Relaxed structures: PtAs2

In PtAs2, a fraction x of the Pt atoms was replaced by Ni. Every composition used one cell of 12 atoms with 4 of these sites, and the atoms and the lattice relaxed.

PtAs2 (Pa-3), relaxed in PW91 (VASP):
{"group": "Pa-3", "cell": {"a": 6.072}, "sites": [["As", "8c", 0.1165, 0.6165, 0.8835], ["Pt", "4a", 0, 0, 0]]}

NiPtAs4 (P21/c), relaxed in PW91 (VASP):
{"group": "P2_1/c", "cell": {"a": 5.942, "b": 5.949, "c": 5.954, "beta": 90.05}, "sites": [["As", "4e", 0.1111, 0.6258, 0.1241], ["As", "4e", 0.3718, 0.1126, 0.1138], ["Ni", "2a", 0, 0, 0], ["Pt", "2d", 0.5, 0, 0.5]]}

NiPtAs4 (P21/c), relaxed in PBE (CP2K):
{"group": "P2_1/c", "cell": {"a": 5.946, "b": 5.952, "c": 5.957, "beta": 90.04}, "sites": [["As", "4e", 0.1115, 0.626, 0.1243], ["As", "4e", 0.3716, 0.1129, 0.1141], ["Ni", "2a", 0, 0, 0], ["Pt", "2d", 0.5, 0, 0.5]]}

NiAs2 (Pa-3), relaxed in PW91 (VASP):
{"group": "Pa-3", "cell": {"a": 5.805}, "sites": [["As", "8c", 0.1229, 0.6229, 0.8771], ["Ni", "4a", 0, 0, 0]]}
